Relaxed structures: In3Ga5As7Sb

In In3Ga5As7Sb, one Ga atom in 10 (site 2 of 5) was replaced by Al or Pb. All runs used one cell of 32 atoms, in which the atoms and the lattice relaxed.

Al substituting for Ga (site 2 of 5) in In3Ga5As7Sb (P1), 1 in 10, relaxed in r2SCAN:
32
Lattice="-0.0002 8.3074 0.0022 -9.0416 -2.0766 0.0103 0.4629 2.0797 10.8736" pbc="T T T"
Ga -0.096 4.152 0.168
Ga -0.095 8.311 0.17
As -4.722 0 1.184
As -4.719 4.154 1.188
Ga -3.344 2.077 1.433
Ga -3.344 6.232 1.434
As -8.05 2.078 2.407
As -8.05 6.23 2.409
Ga -6.67 0.001 2.726
Al -6.666 4.155 2.722
As -2.293 2.077 3.669
As -2.292 6.229 3.671
Ga -0.926 4.152 3.994
Ga -0.927 8.309 3.997
As -5.582 -0.001 4.931
As -5.585 4.153 4.929
Ga -4.231 2.078 5.192
Ga -4.231 6.229 5.193
As 0.015 4.154 6.27
As 0.014 8.308 6.272
In -7.52 0.001 6.727
In -7.52 4.155 6.728
Sb -3.476 2.079 7.702
Sb -3.475 6.236 7.704
In -1.754 4.158 8.205
In -1.751 8.312 8.21
As -6.94 4.157 9.318
As -6.939 8.31 9.32
In -5.408 2.081 9.696
In -5.406 6.234 9.698
As -0.977 4.156 10.727
As -0.974 8.312 10.732

Al substituting for Ga (site 2 of 5) in In3Ga5As7Sb (P1), 1 in 10, relaxed in PBEsol:
32
Lattice="-0.001 8.2797 0.0034 -9.03 -2.0688 0.0066 0.4661 2.0744 10.8503" pbc="T T T"
Ga -0.099 4.139 0.168
Ga -0.097 8.285 0.17
As -4.718 0.002 1.182
As -4.712 4.142 1.187
Ga -3.343 2.07 1.427
Ga -3.344 6.214 1.43
As -8.041 2.069 2.397
As -8.042 6.213 2.401
Ga -6.665 0.002 2.719
Al -6.663 4.142 2.715
As -2.287 2.07 3.657
As -2.285 6.209 3.659
Ga -0.925 4.139 3.984
Ga -0.926 8.282 3.987
As -5.574 0 4.921
As -5.576 4.14 4.921
Ga -4.223 2.071 5.174
Ga -4.223 6.21 5.176
As 0.018 4.14 6.258
As 0.017 8.281 6.261
In -7.502 0.002 6.715
In -7.503 4.142 6.715
Sb -3.473 2.072 7.683
Sb -3.474 6.218 7.686
In -1.742 4.145 8.186
In -1.738 8.285 8.194
As -6.927 4.146 9.295
As -6.926 8.286 9.298
In -5.395 2.077 9.677
In -5.394 6.216 9.682
As -0.976 4.145 10.7
As -0.972 8.288 10.708

Pb substituting for Ga (site 2 of 5) in In3Ga5As7Sb (P1), 1 in 10, relaxed in r2SCAN:
32
Lattice="0.0072 8.4158 0.006 -9.1398 -2.1118 -0.001 0.4822 2.1121 10.9303" pbc="T T T"
Ga -0.091 0.048 0.103
Ga -0.127 4.156 0.13
As -4.58 4.216 1.052
As -4.756 -0.005 1.177
Ga -3.334 2.076 1.413
Ga -3.307 6.343 1.424
As -8.288 1.865 2.389
As -8.278 6.537 2.388
Ga -6.706 -0.01 2.74
Pb -6.799 4.202 2.721
As -2.384 2.101 3.711
As -2.292 6.313 3.687
Ga -0.987 4.164 4.054
Ga -0.984 8.458 4.057
As -5.655 -0.015 4.964
As -5.537 4.224 5.162
Ga -4.223 6.352 5.238
Ga -4.291 2.065 5.26
As 0.042 4.212 6.302
As 0.03 8.422 6.319
In -7.611 -0.01 6.76
In -7.615 4.213 6.804
Sb -3.461 6.351 7.74
Sb -3.48 2.071 7.755
In -1.806 4.206 8.18
In -1.728 8.422 8.288
As -6.979 4.207 9.392
As -6.951 8.422 9.357
In -5.438 2.109 9.735
In -5.433 6.312 9.703
As -0.996 4.197 10.697
As -0.897 8.44 10.801

Pb substituting for Ga (site 2 of 5) in In3Ga5As7Sb (P1), 1 in 10, relaxed in PBEsol:
32
Lattice="-0.0021 8.4078 0.0048 -9.096 -2.0996 -0.0023 0.4796 2.108 10.8909" pbc="T T T"
Ga -0.107 0.045 0.097
Ga -0.136 4.161 0.121
As -4.589 4.212 1.062
As -4.732 -0.002 1.171
Ga -3.33 2.077 1.409
Ga -3.313 6.338 1.421
As -8.234 1.873 2.371
As -8.234 6.533 2.371
Ga -6.663 -0.003 2.735
Pb -6.786 4.206 2.727
As -2.359 2.104 3.693
As -2.279 6.309 3.672
Ga -0.979 4.17 4.037
Ga -0.984 8.448 4.04
As -5.621 -0.012 4.954
As -5.511 4.22 5.139
Ga -4.27 2.064 5.234
Ga -4.209 6.352 5.213
As 0.042 4.207 6.282
As 0.024 8.412 6.298
In -7.575 -0.001 6.737
In -7.584 4.219 6.777
Sb -3.464 2.075 7.726
Sb -3.452 6.344 7.711
In -1.801 4.207 8.151
In -1.735 8.417 8.253
As -6.928 8.421 9.318
As -6.943 4.207 9.35
In -5.415 2.112 9.699
In -5.419 6.314 9.666
As -0.995 4.198 10.659
As -0.911 8.426 10.757
